Crystal record: BaCaGa8 (Cmmm)

This crystal was derived from BaSrAl8 (Cmmm; itself made from SrAl4 by substitution) by replacing Sr by Ca, then replacing Al by Ga.

Structure relaxed by PBE in the program GPAW. Relaxed separately: the machine-learned potential MACE-MPA-0.

Computing times, on virtual CPUs of a shared server
Method | k-points | One run
PBE (GPAW) | 6×6×5 | 2.7 min on 2 CPUs
rSCAN (GPAW) | 6×6×5 | 3.7 min on 4 CPUs
MACE-MPA-0 | n/a | under 1 s on 1 CPU
One run is the wall time to compute the 10-atom cell from scratch, at fixed geometry with those k-points, plus any analysis of its bands, orbitals and charges, which differs between methods.

The density of states is a broadened average over interpolated bands, and can be 20% or more from the value at the Fermi level itself.

The crystal is orthorhombic (Cmmm). Its primitive cell in POSCAR format:
BaCaGa8
1.0
3.1885 -5.4388 0
3.1885 5.4388 0
0 0 6.4028
Ga Ca Ba
8 1 1
Direct
0 0.5 0.7463
0.5 0 0.7463
0.3816 0.6184 0
0.6184 0.3816 0
0.5 0 0.2537
0 0.5 0.2537
0.8825 0.1175 0.5
0.1175 0.8825 0.5
0.5 0.5 0.5
0 0 0

Property | Method and value
Formation energy (eV/atom) | PBE gives −0.390, MACE-MPA-0 gives −0.410
Volume per atom (Å³) | PBE gives 22.21, MACE-MPA-0 gives 22.19
Bulk modulus (GPa) | MACE-MPA-0 gives 42
Density of states within 0.4 eV of E_F (states/eV per atom) | PBE gives 0.28

It has no band gap in PBE, and the states at the Fermi level are mainly Ga p and Ga s.

At 0 K, MACE-MPA-0 finds no imaginary vibration in a supercell of 80 atoms.